Relaxed structures: YInN2

In YInN2, every In atom was replaced by Al or Ga. Each began in the structure of YInN2, and the atoms and the lattice relaxed within its symmetry.

YGaN2 (R-3m), held on the lattice of YInN2, relaxed in PBEsol (VASP):
{"group": "R-3m", "cell": {"a": 3.407, "c": 15.964}, "sites": [["Ga", "3a", 0, 0, 0], ["N", "6c", 0, 0, 0.2558], ["Y", "3b", 0, 0, 0.5]]}
